Crystal record: IrGaO4 (I41md)

IrGaO4 was modelled from IrAlO4 (I41md) by replacing Al by Ga.

Method
r2SCAN: meta-GGA DFT (our DFT code), gave the structure
HSE06: hybrid DFT (our DFT code), relaxed for itself
PBEsol: plane-wave DFT (our DFT code), relaxed for itself

Computing times, on virtual CPUs of a shared AMD EPYC server
Method | k-points | One run
r2SCAN (our DFT code) | 7×7×7 | 61 s on 1 CPU
PBEsol (our DFT code) | 7×7×7 | 46 s on 1 CPU
r2SCAN+D3(BJ)-ATM+SOC (our DFT code) | 7×7×7 | 2.1 min on 1 CPU
rMS-RPBEl (VASP) | 7×7×7 | not given
HSE06 (our DFT code) | 7×7×7 | 73 s on 6 CPUs
One run is the wall time to compute the 12-atom cell from scratch, at fixed geometry with those k-points, plus any analysis of its bands, orbitals and charges, which differs between methods.

HSE06 tends to make a metal's bands too wide and its moments too large, so a GGA is often nearer to measurement. The density of states is a broadened average over interpolated bands, and can be 20% or more from the value at the Fermi level itself.

Structure
The crystal is tetragonal (I41md). Its primitive cell in POSCAR format:
IrGaO4
1.0
-3.1672 3.1672 3.0716
3.1672 -3.1672 3.0716
3.1672 3.1672 -3.0716
O Ga Ir
8 2 2
Direct
0.6831 0.4867 0.1963
0.2367 0.5404 0.3037
0.2904 0.4867 0.8037
0.2367 0.9331 0.6963
0.1857 0.9901 0.1956
0.7401 0.0444 0.3044
0.7944 0.9901 0.8044
0.7401 0.4357 0.6956
0.7487 0.7487 0
0.4987 0.9987 0.5
0.235 0.235 0
0.985 0.485 0.5

Properties
Formation energy (eV/atom): r2SCAN gives −1.349, HSE06 gives −1.129, PBEsol gives −1.277
Volume per atom (Å³): r2SCAN gives 10.27, HSE06 gives 10.18, PBEsol gives 10.27
Bulk modulus (GPa): HSE06 gives 256, PBEsol gives 240
Density of states within 0.4 eV of E_F (states/eV per atom): r2SCAN gives 0.35, HSE06 gives 0.17, PBEsol gives 0.39
Shear modulus (GPa): HSE06 gives 110, PBEsol gives 99
Debye temperature from elasticity (K): HSE06 gives 541, PBEsol gives 515

It has no band gap in r2SCAN, and the states at the Fermi level are mainly O p and Ir d. It has none in HSE06 either.

Stability
At 0 K, r2SCAN finds no imaginary vibration in a supercell of 96 atoms.